Relaxed structures: InGa5Se5S

Sheets with different numbers of layers were taken from layered InGa5Se5S, stacked as in the bulk. Each sheet stands free in vacuum, and its atoms and in-plane lattice relaxed.

InGa5Se5S (Cm), relaxed in rVV10 (our DFT code):
{"group": "Cm", "cell": {"a": 16.175, "b": 3.863, "c": 11.998, "beta": 124.06}, "sites": [["Ga", "2a", 0.0723, 0, 0.9849], ["Ga", "2a", 0.0994, 0.5, 0.3529], ["Ga", "2a", 0.2389, 0.5, 0.321], ["Ga", "2a", 0.2548, 0, 0.6839], ["Ga", "2a", 0.4329, 0.5, 0.0161], ["In", "2a", 0.3993, 0, 0.6431], ["S", "2a", 0.4068, 0.5, 0.5086], ["Se", "2a", 0.0877, 0.5, 0.8632], ["Se", "2a", 0.135, 0.5, 0.5871], ["Se", "2a", 0.2464, 0, 0.1928], ["Se", "2a", 0.3117, 0, 0.926], ["Se", "2a", 0.4788, 0.5, 0.2544]]}

InGa5Se5S (Cm), relaxed in r2SCAN+D3(BJ)-ATM (our DFT code):
{"group": "Cm", "cell": {"a": 16.346, "b": 3.776, "c": 11.909, "beta": 125.25}, "sites": [["Ga", "2a", 0.07, 0, 0.985], ["Ga", "2a", 0.1018, 0.5, 0.353], ["Ga", "2a", 0.2372, 0.5, 0.3218], ["Ga", "2a", 0.2568, 0, 0.6835], ["Ga", "2a", 0.4346, 0.5, 0.0154], ["In", "2a", 0.3969, 0, 0.6433], ["S", "2a", 0.4036, 0.5, 0.5094], ["Se", "2a", 0.0834, 0.5, 0.8642], ["Se", "2a", 0.1391, 0.5, 0.5862], ["Se", "2a", 0.2418, 0, 0.1934], ["Se", "2a", 0.3156, 0, 0.9252], ["Se", "2a", 0.4833, 0.5, 0.2536]]}

A sheet of InGa5Se5S (Cm), 1 layer, relaxed in HSE06+D3 (VASP):
12
Lattice="3.776 0 0 -1.888 9.8098 0 0 0 18.0412" pbc="T T F"
Se 1.888 1.007 6.537
S 0 4.483 6.586
Se 1.888 7.601 6.641
Ga 1.888 9.795 7.739
In 1.888 3.332 7.769
Ga 0 6.487 7.754
Ga 0 0.011 10.199
Ga 0 6.507 10.216
Ga 1.888 3.287 10.376
Se 1.888 7.631 11.337
Se 1.888 1.056 11.403
Se 0 4.39 11.504

A sheet of InGa5Se5S (Cm), 1 layer, relaxed in rVV10 (our DFT code):
12
Lattice="3.8517 0 0 -1.9259 9.9979 0 0 0 18.0412" pbc="T T F"
Se 1.926 1.025 6.49
S 0 4.572 6.552
Se 1.926 7.745 6.598
Ga 0 6.612 7.739
Ga 1.926 9.981 7.721
In 1.926 3.395 7.757
Ga 0 0.011 10.208
Ga 0 6.635 10.227
Ga 1.926 3.35 10.399
Se 1.926 1.074 11.444
Se 1.926 7.779 11.376
Se 0 4.477 11.549

A sheet of InGa5Se5S (Cm), 1 layer, relaxed in r2SCAN+D3(BJ) (our DFT code):
12
Lattice="3.7711 0 0 -1.8856 9.7935 0 0 0 18.0412" pbc="T T F"
Se 1.886 1.004 6.542
S 0 4.478 6.584
Se 1.886 7.588 6.652
Ga 1.886 9.779 7.745
In 1.886 3.328 7.784
Ga 0 6.474 7.761
Ga 0 0.013 10.187
Ga 0 6.494 10.205
Ga 1.886 3.282 10.378
Se 1.886 7.619 11.323
Se 1.886 1.052 11.396
Se 0 4.385 11.503

A sheet of InGa5Se5S (Cm), 1 layer, relaxed in r2SCAN+D3(BJ)-ATM (our DFT code):
12
Lattice="3.773 0 0 -1.8865 9.7984 0 0 0 18.0412" pbc="T T F"
Se 1.886 1.004 6.543
S 0 4.481 6.585
Se 1.886 7.592 6.653
Ga 1.886 9.784 7.745
In 1.886 3.33 7.783
Ga 0 6.477 7.761
Ga 0 0.013 10.187
Ga 0 6.498 10.205
Ga 1.886 3.284 10.378
Se 1.886 7.623 11.323
Se 1.886 1.053 11.395
Se 0 4.387 11.502

A sheet of InGa5Se5S (Cm), 2 layers, relaxed in HSE06+D3 (VASP):
24
Lattice="3.7771 0 0 -1.8886 9.8142 0 0 0 26.0529" pbc="T T F"
Se 1.889 1.005 6.424
S 0 4.485 6.477
Se 1.889 7.6 6.533
Ga 0 6.488 7.648
Ga 1.889 9.796 7.625
In 1.889 3.331 7.656
Ga 0 0.007 10.085
Ga 0 6.51 10.112
Ga 1.889 3.287 10.263
Se 1.889 7.635 11.228
Se 1.889 1.053 11.283
Se 0 4.389 11.388
Se 0 2.087 14.666
S 1.889 5.57 14.711
Se 0 8.685 14.765
Ga 1.889 1.062 15.863
In 0 4.416 15.887
Ga 1.889 7.573 15.878
Ga 1.889 1.091 18.324
Ga 1.889 7.591 18.341
Ga 0 4.37 18.494
Se 0 2.139 19.523
Se 0 8.715 19.461
Se 1.889 5.471 19.624

A sheet of InGa5Se5S (Cm), 2 layers, relaxed in rVV10 (our DFT code):
24
Lattice="3.8585 0 0 -1.9293 10.0156 0 0 0 26.0529" pbc="T T F"
Se 1.929 1.027 6.486
S 0 4.583 6.555
Se 1.929 7.755 6.599
Ga 0 6.625 7.742
Ga 1.929 9.997 7.711
In 1.929 3.4 7.752
Ga 0 0.007 10.197
Ga 0 6.651 10.232
Ga 1.929 3.357 10.394
Se 1.929 1.073 11.426
Se 1.929 7.797 11.377
Se 0 4.484 11.542
Se 0 2.125 14.517
S 1.929 5.686 14.569
Se 0 8.858 14.611
Ga 1.929 1.078 15.742
In 0 4.504 15.768
Ga 1.929 7.729 15.754
Ga 1.929 1.11 18.228
Ga 1.929 7.748 18.243
Ga 0 4.458 18.41
Se 0 8.891 19.392
Se 0 2.179 19.455
Se 1.929 5.585 19.559

A sheet of InGa5Se5S (Cm), 2 layers, relaxed in r2SCAN+D3(BJ) (our DFT code):
24
Lattice="3.773 0 0 -1.8865 9.7988 0 0 0 26.0529" pbc="T T F"
Se 1.887 1.004 6.518
S 0 4.481 6.566
Se 1.887 7.589 6.632
Ga 0 6.477 7.744
Ga 1.887 9.782 7.719
In 1.887 3.328 7.761
Ga 0 0.009 10.159
Ga 0 6.5 10.188
Ga 1.887 3.284 10.355
Se 1.887 7.625 11.304
Se 1.887 1.049 11.362
Se 0 4.386 11.476
Se 0 2.079 14.587
S 1.887 5.563 14.621
Se 0 8.669 14.685
Ga 1.887 1.058 15.784
In 0 4.41 15.814
Ga 1.887 7.559 15.796
Ga 1.887 1.088 18.224
Ga 1.887 7.576 18.239
Ga 0 4.363 18.408
Se 0 2.132 19.428
Se 0 8.699 19.359
Se 1.887 5.464 19.533

A sheet of InGa5Se5S (Cm), 2 layers, relaxed in r2SCAN+D3(BJ)-ATM (our DFT code):
24
Lattice="3.7749 0 0 -1.8875 9.8035 0 0 0 26.0529" pbc="T T F"
Se 1.887 1.004 6.491
S 0 4.482 6.538
Se 1.887 7.592 6.603
In 1.887 3.33 7.733
Ga 0 6.48 7.715
Ga 1.887 9.786 7.691
Ga 0 0.008 10.131
Ga 0 6.502 10.159
Ga 1.887 3.284 10.328
Se 1.887 1.049 11.335
Se 1.887 7.628 11.275
Se 0 4.387 11.449
Se 0 2.082 14.614
S 1.887 5.566 14.649
Se 0 8.675 14.713
Ga 1.887 1.06 15.812
In 0 4.413 15.842
Ga 1.887 7.563 15.823
Ga 1.887 1.09 18.252
Ga 1.887 7.581 18.267
Ga 0 4.366 18.437
Se 0 8.704 19.387
Se 0 2.134 19.456
Se 1.887 5.468 19.561
